ZrNbS3Te (P3m1)

This crystal was modelled from MoReS3Te (P3m1; itself made from MoS2 by substitution) by replacing Mo by Zr, then replacing Re by Nb.

VASP relaxed the cell in PBE+D3(BJ), with PBE PAW potentials (S, Zr_sv, Nb_sv, Te), a 450 eV cutoff, Gaussian smearing of 0.1 eV.

Computing times, on virtual CPUs of a shared server
Method | k-points | One run
PBE+D3(BJ) (VASP) | 13×13×3 | 2 min on 1 CPU
SCAN (VASP) | 13×13×3 | 7.9 min on 1 CPU
One run is the wall time to compute the 6-atom cell from scratch, at fixed geometry with those k-points, plus any analysis of its bands, orbitals and charges, which differs between methods.

The density of states is a broadened average over interpolated bands, and can be 20% or more from the value at the Fermi level itself. The formation energy's elemental references include the S8 molecule.

{"space_group": "P3m1 (No. 156)", "abc_angstrom": [3.429, 3.429, 12.467], "angles": [90, 90, 120], "sites": [["S", "1b", 0.3333, 0.6667, 0.5992], ["S", "1a", 0, 0, 0.3826], ["S", "1a", 0, 0, 0.139], ["Zr", "1a", 0, 0, 0.7201], ["Te", "1b", 0.3333, 0.6667, 0.8971], ["Nb", "1b", 0.3333, 0.6667, 0.262]]}

Property | PBE+D3(BJ)
Formation energy (eV/atom) | −1.104
Volume per atom (Å³) | 21.16
Density of states at E_F (states/eV per atom) | 0.79

It has no band gap in PBE+D3(BJ), and the states at the Fermi level are mainly Nb d and Zr d.